Sn5Ge6Si3 (R3m)

The starting structure is that of Ge (Fd-3m), with 3/14 of the Ge replaced by Si and 5/14 of the Ge replaced by Sn in one ordered arrangement.

Method
We optimised the atoms and lattice with plane-wave PBEsol in VASP, keeping the symmetry. For comparison we relaxed it with the machine-learned potential PET-OMat-S+D3(BJ).

Computing times, on virtual CPUs of a shared server
Method | k-points | One run
PBEsol (VASP) | 7×7×7 | 4.7 min on 12 CPUs
PET-OMat-S+D3(BJ) | n/a | under 1 s on 1 CPU
One run is the wall time to compute the 14-atom cell from scratch, at fixed geometry with those k-points, plus any analysis of its bands, orbitals and charges, which differs between methods.

Structure
The crystal is trigonal, R3m (No. 160, hexagonal axes), with a = 4.201 Å, c = 71.967 Å. Its sites are Si 3a (0, 0, 0.1109), 3a (0, 0, 0.8258), 3a (0, 0, 0.5696); Ge 3a (0, 0, 0.9964), 3a (0, 0, 0.7129), 3a (0, 0, 0.8592), 3a (0, 0, 0.5362), 3a (0, 0, 0.2458), 3a (0, 0, 0.9625); Sn 3a (0, 0, 0.6763), 3a (0, 0, 0.3927), 3a (0, 0, 0.4320), 3a (0, 0, 0.1470), 3a (0, 0, 0.2826).

Stability
At 0 K, PET-OMat-S+D3(BJ) finds no imaginary vibration in a supercell of 56 atoms. In PBEsol it is unstable against its elements.

Properties
Formation energy (eV/atom): PBEsol gives 0.083, PET-OMat-S+D3(BJ) gives 0.085
Volume per atom (Å³): PBEsol gives 26.19, PET-OMat-S+D3(BJ) gives 26.53
Bulk modulus (GPa): PET-OMat-S+D3(BJ) gives 51

It has no band gap in PBEsol.